Relaxed structures: Sb2Se3

One point defect at a time was put into Sb2Se3: Se vacancy (3-fold site); Sb vacancy; H interstitial. The perfect cell has 35 atoms. Its lattice was held, and the atoms relaxed.

A neutral Se vacancy (3-fold site) in Sb2Se3 (R-3m), 35-atom cell, relaxed in PBE+D3(BJ) (Quantum ESPRESSO):
{"group": "R3", "cell": {"a": 10.655, "c": 28.034}, "sites": [["Sb", "3a", 0, 0, 0.2587], ["Sb", "3a", 0, 0, 0.4573], ["Sb", "9b", 0.0453, 0.8228, 0.1237], ["Sb", "9b", 0.0477, 0.8101, 0.9241], ["Sb", "9b", 0.1415, 0.4306, 0.2556], ["Sb", "9b", 0.1435, 0.4288, 0.457], ["Se", "3a", 0, 0, 0.6444], ["Se", "3a", 0, 0, 0.8577], ["Se", "9b", 0.0417, 0.8043, 0.5229], ["Se", "9b", 0.0488, 0.8096, 0.3126], ["Se", "9b", 0.0495, 0.808, 0.7361], ["Se", "9b", 0.1422, 0.4244, 0.0695], ["Se", "9b", 0.143, 0.4295, 0.8569], ["Se", "9b", 0.1471, 0.4308, 0.6461]]}

A neutral H interstitial in Sb2Se3 (R-3m), 35-atom cell, relaxed in PBE+D3(BJ) (Quantum ESPRESSO):
36
Lattice="-2.0136 -10.4631 0 -8.0545 6.9754 0 -2.0136 5.8128 -9.3448" pbc="T T T"
Se -8.104 2.318 -9.32
Se -10.113 5.811 -9.326
Se -6.083 5.806 -9.333
Se -2.051 5.801 -9.341
Se -8.094 9.319 -9.318
Sb -4.037 -2.314 -7.493
Sb -6.104 1.13 -7.463
Sb -10.123 1.152 -7.454
Sb -4.082 4.519 -7.547
Sb -8.095 4.636 -7.474
Sb -6.097 8.134 -7.484
Sb -10.096 8.113 -7.44
Se -6.083 -3.505 -5.929
Se -8.099 0.001 -5.896
Se -4.068 -0.005 -5.901
Se -10.101 3.503 -5.906
Se -6.071 3.469 -5.933
Se -2.08 3.474 -5.91
Se -8.09 6.973 -5.902
H -6.082 -2.332 -4.663
Se -4.067 -4.665 -3.426
Se -10.118 -1.192 -3.417
Se -6.082 -1.158 -3.393
Se -2.062 -1.174 -3.419
Se -8.071 2.325 -3.413
Se -4.081 2.329 -3.39
Se -6.082 5.804 -3.421
Sb -6.062 -5.795 -1.858
Sb -2.041 -5.816 -1.868
Sb -8.109 4.661 -1.883
Sb -8.128 -2.35 -1.83
Sb -4.056 -2.334 -1.838
Sb -2.056 1.163 -1.848
Sb -6.07 1.279 -1.775
Se -4.061 -6.982 -0.002
Se -2.057 -3.521 -0.004
